Trigonal Hf3TiZr4O4 from first principles

Hf3TiZr4O4 was built from HfZrO (P3m1) by replacing 25% of the Hf by Ti in an ordered pattern.

How was it computed?
r2SCAN: meta-GGA DFT (our DFT code), gave the structure
PBEsol: plane-wave DFT (our DFT code), relaxed for itself
PBEsol+U: plane-wave DFT (VASP; U = 4.2 eV on Ti d), at the r2SCAN geometry

Computing times, on virtual CPUs of a shared AMD EPYC server
Method | k-points | One run
r2SCAN (our DFT code) | 6×5×5 | 86 s on 1 CPU
PBEsol (our DFT code) | 6×5×5 | 52 s on 1 CPU
PBEsol+U (VASP) | 6×5×5 | not given
r2SCAN (our DFT code, second run) | 6×5×5 | 64 s on 1 CPU
PBEsol+DMFT (w2dynamics) | 6×6×6 | not given
One run is the wall time to compute the 12-atom cell from scratch, at fixed geometry with those k-points, plus any analysis of its bands, orbitals and charges, which differs between methods. DMFT's k-points and times are for primitive cells, which can have fewer atoms, and one run covers its bands and all the iterations of its loop.

The density of states is a broadened average over interpolated bands, and can be 20% or more from the value at the Fermi level itself.

What does the calculation predict?
Formation energy (eV/atom): r2SCAN gives −1.883, PBEsol gives −1.810
Volume per atom (Å³): r2SCAN gives 15.31, PBEsol gives 15.00
Bulk modulus (GPa): r2SCAN gives 179, PBEsol gives 181
Density of states within 0.4 eV of E_F (states/eV per atom): r2SCAN gives 0.30, PBEsol gives 0.37, PBEsol+U gives 0.34
Shear modulus (GPa): r2SCAN gives 106, PBEsol gives 98
Debye temperature from elasticity (K): r2SCAN gives 453, PBEsol gives 435

It has no band gap in r2SCAN, and the states at the Fermi level are mainly Zr d and Hf d. Dynamical mean-field theory (PBEsol+DMFT in w2dynamics; U = 4.6 eV and J = 0.57 eV on Ti d; a static U of 8 eV on O p) describes the paramagnet at 600 K. Such results depend on U and J, and some true Mott insulators stay metals. The paramagnet is a Fermi liquid. It has a mass enhancement of 1.0 and no large unscreened d moment.

What is known of its stability?
At 0 K, PBEsol finds no imaginary vibration at the zone centre. Its r2SCAN energy of mixing from HfZrO and TiZrO in the P3m1 structure is +5 meV/atom.

Where are the atoms?
data_Hf3TiZr4O4
_symmetry_space_group_name_H-M 'P3m1'
_symmetry_Int_Tables_number 156
_cell_length_a 6.412
_cell_length_b 6.412
_cell_length_c 5.16
_cell_angle_alpha 90
_cell_angle_beta 90
_cell_angle_gamma 120
loop_
_atom_site_label
_atom_site_fract_x
_atom_site_fract_y
_atom_site_fract_z
O1 0.1617 0.3233 0.2502
O2 0.6667 0.3333 0.2544
Zr1 0.3305 0.1652 0.5275
Zr2 0.3333 0.6667 0.5187
Ti1 0 0 0.998
Hf1 0.0023 0.5011 0.998